Relaxed structures: CuInO2

A uniaxial stress strained CuInO2 along [0001]. Positive strain is tensile. Indices refer to the conventional cell of the ordered crystal (P3m1). The atoms and the rest of the lattice relaxed, so that the only stress is the imposed one.

CuInO2 (P3m1), +1% uniaxial strain along [0001], relaxed in PBEsol (GPAW):
{"group": "P3m1", "cell": {"a": 3.425, "c": 5.396}, "sites": [["Cu", "1a", 0, 0, 0.9654], ["In", "1b", "1/3", "2/3", 0.5159], ["O", "1a", 0, 0, 0.3733], ["O", "1b", "1/3", "2/3", 0.906]]}

CuInO2 (P3m1), +2% uniaxial strain along [0001], relaxed in PBEsol (GPAW):
{"group": "P3m1", "cell": {"a": 3.416, "c": 5.449}, "sites": [["Cu", "1a", 0, 0, 0.9663], ["In", "1b", "1/3", "2/3", 0.5172], ["O", "1a", 0, 0, 0.3733], ["O", "1b", "1/3", "2/3", 0.9039]]}

CuInO2 (P3m1), +3% uniaxial strain along [0001], relaxed in PBEsol (GPAW):
{"group": "P3m1", "cell": {"a": 3.408, "c": 5.502}, "sites": [["Cu", "1a", 0, 0, 0.967], ["In", "1b", "1/3", "2/3", 0.5185], ["O", "1a", 0, 0, 0.3736], ["O", "1b", "1/3", "2/3", 0.9016]]}

CuInO2 (P3m1), +3% uniaxial strain along [0001], other dimensions held, relaxed in PBEsol (GPAW):
{"group": "P3m1", "cell": {"a": 3.434, "c": 5.502}, "sites": [["Cu", "1a", 0, 0, 0.9655], ["In", "1b", "1/3", "2/3", 0.5174], ["O", "1a", 0, 0, 0.3766], ["O", "1b", "1/3", "2/3", 0.9011]]}
